Relaxed structures: Hf2ZrS6

In Hf2ZrS6, one S atom in 24 (site 2 of 3) was replaced by P, Cl or As. All runs used one cell of 36 atoms, in which the atoms and the lattice relaxed.

Hf2ZrS6 (P-3m1), relaxed in PBE+D3(BJ) (VASP):
{"group": "P-3m1", "cell": {"a": 3.611, "c": 17.227}, "sites": [["Hf", "2c", 0, 0, 0.3332], ["S", "2d", "1/3", "2/3", 0.0854], ["S", "2d", "1/3", "2/3", 0.4172], ["S", "2d", "1/3", "2/3", 0.7509], ["Zr", "1a", 0, 0, 0]]}

P substituting for S (site 2 of 3) in Hf2ZrS6 (P-3m1), 1 in 24, spin-polarized, relaxed in PBE+D3(BJ) (VASP):
{"group": "P3m1", "cell": {"a": 7.22, "c": 17.007}, "sites": [["Hf", "1b", "1/3", "2/3", 0.3321], ["Hf", "1b", "1/3", "2/3", 0.6658], ["Hf", "3d", 0.3306, 0.1653, 0.3319], ["Hf", "3d", 0.3333, 0.1666, 0.6662], ["P", "1a", 0, 0, 0.2429], ["S", "1a", 0, 0, 0.5815], ["S", "1a", 0, 0, 0.9142], ["S", "1c", "2/3", "1/3", 0.0871], ["S", "1c", "2/3", "1/3", 0.4169], ["S", "1c", "2/3", "1/3", 0.7516], ["S", "3d", 0.0016, 0.5008, 0.2473], ["S", "3d", 0.0037, 0.5018, 0.9157], ["S", "3d", 0.1643, 0.3285, 0.0888], ["S", "3d", 0.1669, 0.3339, 0.418], ["S", "3d", 0.167, 0.334, 0.7513], ["S", "3d", 0.5003, 0.0005, 0.581], ["Zr", "1b", "1/3", "2/3", 0.0049], ["Zr", "3d", 0.3336, 0.1668, 0.0008]]}

Cl substituting for S (site 2 of 3) in Hf2ZrS6 (P-3m1), 1 in 24, spin-polarized, relaxed in PBE+D3(BJ) (VASP):
{"group": "P3m1", "cell": {"a": 7.201, "c": 17.296}, "sites": [["Cl", "1a", 0, 0, 0.246], ["Hf", "1b", "1/3", "2/3", 0.3335], ["Hf", "1b", "1/3", "2/3", 0.667], ["Hf", "3d", 0.3332, 0.1666, 0.667], ["Hf", "3d", 0.3436, 0.1718, 0.3357], ["S", "1a", 0, 0, 0.5828], ["S", "1a", 0, 0, 0.9138], ["S", "1c", "2/3", "1/3", 0.0849], ["S", "1c", "2/3", "1/3", 0.4214], ["S", "1c", "2/3", "1/3", 0.7508], ["S", "3d", 0.0001, 0.5001, 0.5828], ["S", "3d", 0.1649, 0.3297, 0.417], ["S", "3d", 0.1667, 0.3334, 0.7508], ["S", "3d", 0.1671, 0.3341, 0.0848], ["S", "3d", 0.5001, 0.0003, 0.9137], ["S", "3d", 0.5011, 0.0023, 0.2494], ["Zr", "1b", "1/3", "2/3", 0.9987], ["Zr", "3d", 0.3335, 0.1667, 0.9992]]}

As substituting for S (site 2 of 3) in Hf2ZrS6 (P-3m1), 1 in 24, spin-polarized, relaxed in PBE+D3(BJ) (VASP):
{"group": "P3m1", "cell": {"a": 7.217, "c": 17.14}, "sites": [["As", "1a", 0, 0, 0.2357], ["Hf", "1b", "1/3", "2/3", 0.3324], ["Hf", "1b", "1/3", "2/3", 0.6667], ["Hf", "3d", 0.3333, 0.1666, 0.6669], ["Hf", "3d", 0.334, 0.167, 0.3341], ["S", "1a", 0, 0, 0.5826], ["S", "1a", 0, 0, 0.9137], ["S", "1c", "2/3", "1/3", 0.0855], ["S", "1c", "2/3", "1/3", 0.4185], ["S", "1c", "2/3", "1/3", 0.7516], ["S", "3d", 0.0006, 0.5003, 0.2486], ["S", "3d", 0.0039, 0.5019, 0.9151], ["S", "3d", 0.1642, 0.3284, 0.0871], ["S", "3d", 0.1669, 0.3337, 0.7514], ["S", "3d", 0.1669, 0.3339, 0.4181], ["S", "3d", 0.5001, 0.0003, 0.5823], ["Zr", "1b", "1/3", "2/3", 0.004], ["Zr", "3d", 0.3339, 0.1669, 0.9994]]}
